Relaxed structures: Hf4ZrS10

One point defect at a time was put into Hf4ZrS10: S vacancy (site 2 of 5); Zr interstitial. The perfect cell has 60 atoms. Its lattice was held, and the atoms relaxed.

A neutral S vacancy (site 2 of 5) in Hf4ZrS10 (P-3m1), 60-atom cell, spin-polarized, relaxed in r2SCAN+D3(BJ):
{"group": "P3m1", "cell": {"a": 7.276, "c": 29.344}, "sites": [["Hf", "1b", "1/3", "2/3", 0.2], ["Hf", "1b", "1/3", "2/3", 0.4003], ["Hf", "1b", "1/3", "2/3", 0.6013], ["Hf", "1b", "1/3", "2/3", 0.799], ["Hf", "3d", 0.3332, 0.1666, 0.4003], ["Hf", "3d", 0.3333, 0.1667, 0.2], ["Hf", "3d", 0.3335, 0.1667, 0.7998], ["Hf", "3d", 0.3432, 0.1716, 0.5991], ["S", "1a", 0, 0, 0.0494], ["S", "1a", 0, 0, 0.2489], ["S", "1a", 0, 0, 0.4492], ["S", "1a", 0, 0, 0.8485], ["S", "1c", "2/3", "1/3", 0.1513], ["S", "1c", "2/3", "1/3", 0.3516], ["S", "1c", "2/3", "1/3", 0.5493], ["S", "1c", "2/3", "1/3", 0.7509], ["S", "1c", "2/3", "1/3", 0.9501], ["S", "3d", 0, 0.5, 0.2489], ["S", "3d", 0.0002, 0.5001, 0.4493], ["S", "3d", 0.0012, 0.5006, 0.8482], ["S", "3d", 0.1651, 0.3303, 0.5527], ["S", "3d", 0.1659, 0.3319, 0.7504], ["S", "3d", 0.1667, 0.3333, 0.1513], ["S", "3d", "1/6", "1/3", 0.3516], ["S", "3d", 0.1667, 0.3334, 0.9501], ["S", "3d", 0.5, 0.0001, 0.0495], ["S", "3d", 0.5017, 0.0033, 0.6494], ["Zr", "1b", "1/3", "2/3", 0.9998], ["Zr", "3d", 0.3333, 0.1667, 0.9998]]}

A neutral S vacancy (site 2 of 5) in Hf4ZrS10 (P-3m1), 60-atom cell, spin-polarized, relaxed in rVV10:
{"group": "P3m1", "cell": {"a": 7.351, "c": 29.229}, "sites": [["Hf", "1b", "1/3", "2/3", 0.2002], ["Hf", "1b", "1/3", "2/3", 0.4005], ["Hf", "1b", "1/3", "2/3", 0.6016], ["Hf", "1b", "1/3", "2/3", 0.7985], ["Hf", "3d", 0.3332, 0.1666, 0.4005], ["Hf", "3d", 0.3333, 0.1667, 0.2002], ["Hf", "3d", 0.3335, 0.1667, 0.7996], ["Hf", "3d", 0.3417, 0.1708, 0.599], ["S", "1a", 0, 0, 0.0501], ["S", "1a", 0, 0, 0.2499], ["S", "1a", 0, 0, 0.4503], ["S", "1a", 0, 0, 0.8492], ["S", "1c", "2/3", "1/3", 0.1506], ["S", "1c", "2/3", "1/3", 0.351], ["S", "1c", "2/3", "1/3", 0.5488], ["S", "1c", "2/3", "1/3", 0.7499], ["S", "1c", "2/3", "1/3", 0.9492], ["S", "3d", 0, 0.5, 0.2499], ["S", "3d", 0.0001, 0.5001, 0.4504], ["S", "3d", 0.0015, 0.5007, 0.8488], ["S", "3d", 0.1656, 0.3312, 0.5519], ["S", "3d", 0.1657, 0.3315, 0.7493], ["S", "3d", 0.1667, 0.3333, 0.1506], ["S", "3d", 0.1667, 0.3334, 0.3509], ["S", "3d", 0.1667, 0.3334, 0.9493], ["S", "3d", 0.5, 0.0001, 0.0501], ["S", "3d", 0.5018, 0.0036, 0.6502], ["Zr", "1b", "1/3", "2/3", 0.9997], ["Zr", "3d", 0.3333, 0.1667, 0.9997]]}

A neutral Zr interstitial in Hf4ZrS10 (P-3m1), 60-atom cell, relaxed in r2SCAN+D3(BJ):
{"group": "P-3m1", "cell": {"a": 7.276, "c": 29.344}, "sites": [["Hf", "2c", 0, 0, 0.1992], ["Hf", "2c", 0, 0, 0.3965], ["Hf", "6i", 0, 0.5, 0.801], ["Hf", "6i", 0.0073, 0.5036, 0.6027], ["S", "2d", "1/3", "2/3", 0.1503], ["S", "2d", "1/3", "2/3", 0.3514], ["S", "2d", "1/3", "2/3", 0.5518], ["S", "2d", "1/3", "2/3", 0.7522], ["S", "2d", "1/3", "2/3", 0.9504], ["S", "6i", 0.1665, 0.3331, 0.8496], ["S", "6i", "1/6", 0.3333, 0.0496], ["S", "6i", 0.1668, 0.3336, 0.248], ["S", "6i", 0.1676, 0.3353, 0.6516], ["S", "6i", 0.1682, 0.3365, 0.4487], ["Zr", "1a", 0, 0, 0], ["Zr", "1b", 0, 0, 0.5], ["Zr", "3e", 0, 0.5, 0]]}

A neutral Zr interstitial in Hf4ZrS10 (P-3m1), 60-atom cell, relaxed in rVV10:
{"group": "P-3m1", "cell": {"a": 7.351, "c": 29.229}, "sites": [["Hf", "2c", 0, 0, 0.1987], ["Hf", "2c", 0, 0, 0.3949], ["Hf", "6i", 0, 0.5, 0.1985], ["Hf", "6i", 0.0075, 0.5037, 0.6037], ["S", "2d", "1/3", "2/3", 0.149], ["S", "2d", "1/3", "2/3", 0.3496], ["S", "2d", "1/3", "2/3", 0.5518], ["S", "2d", "1/3", "2/3", 0.7519], ["S", "2d", "1/3", "2/3", 0.9497], ["S", "6i", 0.1665, 0.333, 0.8509], ["S", "6i", "1/6", 0.3333, 0.0503], ["S", "6i", 0.1668, 0.3337, 0.2483], ["S", "6i", 0.1679, 0.3357, 0.6535], ["S", "6i", 0.1684, 0.3368, 0.4485], ["Zr", "1a", 0, 0, 0], ["Zr", "1b", 0, 0, 0.5], ["Zr", "3e", 0, 0.5, 0]]}
